Crystal record: Cr3NbO7 (P-1)

The starting structure is that of Bi3SbO7 (P-1), with Bi replaced by Cr, and Sb replaced by Nb.

VASP relaxed the atoms and the lattice in PBE+U, with PBE PAW potentials (O, Cr_pv, Nb_pv), a 520 eV cutoff, Gaussian smearing of 0.05 eV, U = 3.7 eV on Cr d and 4×4×4 k-points along the computed cell's own vectors. r2SCAN was run once at that geometry, with no U, from the same starting spins. Its potential for Cr has the 3p shell in the core. The spins are collinear and spin–orbit coupling is left out, so no moment has an orbital part. An atom's moment is the part within a sphere round it, so the atoms' moments needn't add up to the cell's. In a test, such moments on V to Ni lay typically 0.2 to 0.4 μB from measured ordered moments. In a test, a search of spin orders like the one below ended with antiparallel spins for three in four known antiferromagnets, and with parallel ones for seven in eight ferromagnets.

Computing times, on virtual CPUs of a shared server
Method | k-points | Work | Runs | Total CPU time
PBE+U (VASP) | 4×4×4 | 1 cell of 22 atoms, relaxed | 10 | 7.2 h
r2SCAN (VASP) | 4×4×4 | 1 cell of 22 atoms, fixed geometry | 1 | 76 min
A total includes any relaxation, mostly from another method's geometry, and further runs for band edges, spin states, other properties or references, whose cells and meshes can differ.

A machine-learned potential finds that the relaxed structure, once disturbed, distorts and gains about 80 meV per atom or more. The PBE+U formation energy is against the pure elements, each relaxed by the same method but with no U on Cr. It includes the fitted corrections of Wang et al. (2021) that the Materials Project uses: −0.687 eV for each O and −1.999 eV for each Cr. In a test on known compounds, such values lay typically 0.05 eV per atom from measured enthalpies, and over 0.18 in one case of ten. It doesn't show whether the crystal is stable against other compounds.

Net spin moment of the 22-atom cell: PBE+U gives 18.00 μB, r2SCAN gives 17.99 μB
Formation energy: PBE+U gives −2.325 eV/atom
Volume: PBE+U gives 11.38 Å³ per atom

In PBE+U the state given has parallel spins, and a gap at the computed k-points. Its spins started with sizes of 4 μB on Cr and 0.6 μB on Nb. The crystal was first relaxed from a start with parallel spins, and two other patterns of signs were then tried at that geometry. The first state is the one given. The nearest other had antiparallel spins that cancel, and lay 24 meV per atom of Cr above it. An order that wasn't tried may lie lower. The relaxation kept the symmetry of the atoms and their starting spins. Any distortions of under 0.02 Å were then averaged out.

The crystal is triclinic, P-1 (No. 2), with a = 6.054 Å, b = 6.497 Å, c = 6.885 Å, α = 90.8°, β = 106.7°, γ = 104.2°. These and the sites are of the conventional cell, and the computed one has 22 atoms.

Element | Site | Position | Spin moment in PBE+U (μB) | Spin moment in r2SCAN (μB)
O | 2i | 0.6744, 0.4849, 0.1675 | −0.09 | −0.06
O | 2i | 0.1084, 0.7097, 0.0594 | −0.06 | −0.03
O | 2i | 0.1096, 0.7217, 0.4682 | −0.04 | −0.01
O | 2i | 0.3410, 0.5032, 0.3304 | −0.10 | −0.07
O | 2i | 0.3514, 0.1454, 0.0775 | −0.05 | −0.03
O | 2i | 0.3571, 0.1461, 0.5975 | −0.05 | −0.03
O | 2i | 0.9966, 0.1152, 0.2511 | −0.01 | 0.00
Cr | 2i | 0.0082, 0.4987, 0.2371 | 2.96 | 2.89
Cr | 2i | 0.4729, 0.6886, 0.1207 | 3.03 | 2.98
Cr | 2i | 0.5385, 0.3055, 0.3952 | 3.05 | 3.01
Nb | 1b | 0, 0, 1/2 | 0.06 | 0.08
Nb | 1a | 0, 0, 0 | 0.06 | 0.09